Zr3Ti2NbN6 (P3m1)

The starting structure is that of TiN (Fm-3m), with 1/2 of the Ti replaced by Zr and 1/6 of the Ti replaced by Nb in one ordered arrangement.

Our DFT code relaxed the cell in r2SCAN, with our DFT code's soft PAW datasets, plane waves to 500 eV, Gaussian smearing of 0.1 eV. That geometry also served for the hybrid HSE06 (our DFT code). A copy was also relaxed with PBEsol (our DFT code) and the machine-learned potential MACE-MPA-0.

Computing times, on virtual CPUs of a shared AMD EPYC server
Method | k-points | One run
r2SCAN (our DFT code) | 12×12×2 | 60 s on 1 CPU
r2SCAN (VASP) | 12×12×2 | not given
PBEsol (our DFT code) | 12×12×2 | 40 s on 1 CPU
r2SCAN+SOC (our DFT code) | 12×12×2 | 4.4 min on 4 CPUs
HSE06 (our DFT code) | 11×11×2 | 1.8 min on 4 CPUs
HSEsol (our DFT code) | 11×11×2 | 90 s on 4 CPUs
MACE-MPA-0 | n/a | under 1 s on 1 CPU
PBEsol+DMFT (w2dynamics) | 12×12×2 | not given
One run is the wall time to compute the 12-atom cell from scratch, at fixed geometry with those k-points, plus any analysis of its bands, orbitals and charges, which differs between methods. DMFT's k-points and times are for primitive cells, which can have fewer atoms, and one run covers its bands and all the iterations of its loop.

HSE06 tends to make a metal's bands too wide and its moments too large, so a GGA is often nearer to measurement. The density of states is a broadened average over interpolated bands, and can be 20% or more from the value at the Fermi level itself.

The crystal is trigonal (P3m1). Its primitive cell in extended XYZ format, in Å:
12
Lattice="3.1435 0 0 -1.5717 2.7223 0 0 0 15.3938" pbc="T T T"
N 1.572 0.907 1.379
N 0 0 3.722
N 0 1.815 6.293
N 1.572 0.907 8.989
N 0 0 11.708
N 0 1.815 14.074
Ti 0 1.815 2.59
Ti 1.572 0.907 12.887
Zr 0 0 0.019
Zr 0 0 7.641
Zr 0 1.815 10.357
Nb 1.572 0.907 5.008

Formation energy (eV/atom): r2SCAN gives −1.774, PBEsol gives −1.772, MACE-MPA-0 gives −1.597
Volume per atom (Å³): r2SCAN gives 10.98, PBEsol gives 10.74, MACE-MPA-0 gives 11.13
Bulk modulus (GPa): PBEsol gives 285, MACE-MPA-0 gives 263
Density of states within 0.4 eV of E_F (states/eV per atom): r2SCAN gives 0.38, HSE06 gives 0.32, PBEsol gives 0.38
Shear modulus (GPa): PBEsol gives 167, MACE-MPA-0 gives 121
Debye temperature from elasticity (K): PBEsol gives 731, MACE-MPA-0 gives 628

It has no band gap in r2SCAN, and the states at the Fermi level are mainly Ti d and Zr d. It has none in HSE06 or HSEsol either. Dynamical mean-field theory (PBEsol+DMFT in w2dynamics; U = 3.1 eV and J = 0.48 eV on Nb d; U = 4.6 eV and J = 0.57 eV on Ti d; a static U of 6 eV on N p) describes the paramagnet at 600 K. Such results depend on U and J, and some true Mott insulators stay metals. The paramagnet is a Fermi liquid. It has a mass enhancement of 1.1 and no large unscreened d moment.

At 0 K, PBEsol finds an imaginary vibration in a supercell of 600 atoms, which may only come from too few k-points.